Relaxed structures: ZrPd6Au2

Films of ZrPd6Au2 with (100) faces were cut to different thicknesses. Each has the bulk's composition, and bare surfaces. Indices refer to the conventional cell of the ordered crystal (C2/m). The in-plane lattice was held at the bulk's, and all atoms relaxed.

The (100) surface of ZrPd6Au2 (C2/m), 4.2 Å film, relaxed in r2SCAN:
9
Lattice="4.0657 0 0 0 8.3788 0 0 0 15.9125" pbc="T T F"
Au 0 5.576 6.479
Pd 0 8.339 6.601
Pd 0 2.779 6.677
Pd 2.033 4.255 7.945
Pd 2.033 1.382 7.968
Zr 2.033 7.008 7.956
Pd 0 2.858 9.235
Pd 0 5.678 9.312
Au 0 0.062 9.433

The (100) surface of ZrPd6Au2 (C2/m), 4.2 Å film, relaxed in PBEsol:
9
Lattice="4.0276 0 0 0 8.319 0 0 0 15.9125" pbc="T T F"
Au 0 5.532 6.502
Pd 0 8.29 6.618
Pd 0 2.761 6.684
Pd 2.014 4.207 7.946
Pd 2.014 1.391 7.966
Zr 2.014 6.958 7.956
Pd 0 2.836 9.229
Pd 0 5.626 9.294
Au 0 0.065 9.41

The (100) surface of ZrPd6Au2 (C2/m), 8.4 Å film, relaxed in r2SCAN:
18
Lattice="4.0657 0 0 0 8.3788 0 0 0 20.1009" pbc="T T F"
Au 0 5.537 6.497
Pd 0 8.31 6.615
Pd 0 2.764 6.701
Pd 2.033 1.367 7.941
Pd 2.033 4.255 7.934
Zr 2.033 6.998 7.901
Pd 0 2.821 9.329
Au 0 0.074 9.383
Pd 0 5.611 9.371
Au 2.033 4.193 10.718
Pd 2.033 7.035 10.73
Pd 2.033 1.445 10.771
Pd 0 0.012 12.167
Pd 0 2.9 12.16
Zr 0 5.647 12.2
Pd 2.033 1.503 13.4
Pd 2.033 4.336 13.486
Au 2.033 7.108 13.604

The (100) surface of ZrPd6Au2 (C2/m), 8.4 Å film, relaxed in PBEsol:
18
Lattice="4.0276 0 0 0 8.319 0 0 0 20.1009" pbc="T T F"
Au 0 5.5 6.535
Pd 0 8.269 6.642
Pd 0 2.748 6.725
Zr 2.014 6.949 7.912
Pd 2.014 1.372 7.964
Pd 2.014 4.205 7.951
Pd 0 2.8 9.339
Au 0 0.068 9.386
Pd 0 5.57 9.371
Au 2.014 4.168 10.715
Pd 2.014 6.986 10.73
Pd 2.014 1.436 10.762
Pd 0 2.864 12.136
Pd 0 0.031 12.15
Zr 0 5.606 12.189
Pd 2.014 1.489 13.376
Pd 2.014 4.287 13.459
Au 2.014 7.055 13.566

The (100) surface of ZrPd6Au2 (C2/m), 12.6 Å film, relaxed in r2SCAN:
27
Lattice="4.0657 0 0 0 8.3788 0 0 0 24.2892" pbc="T T F"
Au 0 5.552 6.464
Pd 0 8.326 6.599
Pd 0 2.771 6.69
Pd 2.033 1.369 7.941
Pd 2.033 4.252 7.903
Zr 2.033 7.011 7.862
Pd 0 2.822 9.332
Pd 0 5.614 9.33
Au 0 0.063 9.384
Au 2.033 4.19 10.699
Pd 2.033 7.021 10.743
Pd 2.033 1.434 10.783
Pd 0 2.888 12.121
Zr 0 5.637 12.145
Pd 0 0.008 12.168
Pd 2.033 1.462 13.506
Pd 2.033 4.254 13.546
Au 2.033 7.084 13.59
Au 0 2.833 14.905
Pd 0 0.074 14.957
Pd 0 5.661 14.959
Pd 2.033 1.527 16.348
Zr 2.033 4.264 16.427
Pd 2.033 7.023 16.386
Pd 0 0.125 17.599
Pd 0 2.949 17.691
Au 0 5.722 17.826

The (100) surface of ZrPd6Au2 (C2/m), 12.6 Å film, relaxed in PBEsol:
27
Lattice="4.0276 0 0 0 8.319 0 0 0 24.2892" pbc="T T F"
Au 0 5.508 6.524
Pd 0 2.748 6.739
Pd 0 8.278 6.651
Pd 2.014 4.198 7.941
Zr 2.014 6.954 7.897
Pd 2.014 1.368 7.984
Pd 0 5.566 9.35
Au 0 0.055 9.407
Pd 0 2.794 9.362
Au 2.014 4.163 10.716
Pd 2.014 1.424 10.792
Pd 2.014 6.973 10.756
Pd 0 2.853 12.122
Zr 0 5.597 12.145
Pd 0 0.022 12.167
Pd 2.014 1.451 13.497
Pd 2.014 4.222 13.533
Au 2.014 7.032 13.574
Pd 0 0.081 14.927
Au 0 2.821 14.882
Pd 0 5.628 14.939
Pd 2.014 1.507 16.305
Pd 2.014 6.996 16.348
Zr 2.014 4.24 16.392
Pd 0 0.127 17.55
Pd 0 2.916 17.638
Au 0 5.686 17.766

The (100) surface of ZrPd6Au2 (C2/m), 16.8 Å film, relaxed in r2SCAN:
36
Lattice="4.0657 0 0 0 8.3788 0 0 0 28.4775" pbc="T T F"
Au 0 5.55 6.447
Pd 0 8.323 6.589
Pd 0 2.768 6.673
Zr 2.033 7.006 7.849
Pd 2.033 1.364 7.925
Pd 2.033 4.25 7.883
Pd 0 2.816 9.31
Pd 0 5.611 9.312
Au 0 0.061 9.373
Au 2.033 4.187 10.673
Pd 2.033 7.024 10.731
Pd 2.033 1.434 10.774
Pd 0 2.877 12.097
Zr 0 5.636 12.114
Pd 0 0.001 12.16
Pd 2.033 1.453 13.508
Pd 2.033 4.249 13.505
Au 2.033 7.072 13.586
Au 0 2.832 14.891
Pd 0 0.072 14.969
Pd 0 5.655 14.972
Pd 2.033 1.525 16.318
Zr 2.033 4.268 16.364
Pd 2.033 7.027 16.38
Pd 0 0.091 17.703
Pd 0 2.881 17.747
Au 0 5.717 17.805
Au 2.033 1.465 19.105
Pd 2.033 4.293 19.166
Pd 2.033 7.088 19.168
Pd 0 0.161 20.552
Zr 0 2.898 20.629
Pd 0 5.654 20.595
Pd 2.033 7.136 21.804
Pd 2.033 1.581 21.889
Au 2.033 4.354 22.03

The (100) surface of ZrPd6Au2 (C2/m), 16.8 Å film, relaxed in PBEsol:
36
Lattice="4.0276 0 0 0 8.319 0 0 0 28.4775" pbc="T T F"
Au 0 5.515 6.523
Pd 0 2.754 6.74
Pd 0 8.283 6.658
Pd 2.014 4.204 7.938
Zr 2.014 6.958 7.901
Pd 2.014 1.372 7.986
Pd 0 5.571 9.349
Au 0 0.059 9.413
Pd 0 2.796 9.357
Au 2.014 4.165 10.707
Pd 2.014 1.427 10.802
Pd 2.014 6.98 10.764
Pd 0 2.845 12.117
Zr 0 5.597 12.134
Pd 0 0.017 12.178
Pd 2.014 1.442 13.518
Pd 2.014 4.213 13.512
Au 2.014 7.02 13.588
Au 0 2.813 14.89
Pd 0 0.073 14.959
Pd 0 5.62 14.966
Pd 2.014 1.497 16.3
Zr 2.014 4.236 16.343
Pd 2.014 6.988 16.361
Pd 0 0.088 17.676
Pd 0 2.854 17.714
Au 0 5.669 17.77
Au 2.014 1.456 19.064
Pd 2.014 4.262 19.129
Pd 2.014 7.038 19.12
Pd 0 0.142 20.491
Pd 0 5.63 20.54
Zr 0 2.876 20.576
Pd 2.014 7.079 21.738
Pd 2.014 1.551 21.819
Au 2.014 4.318 21.955
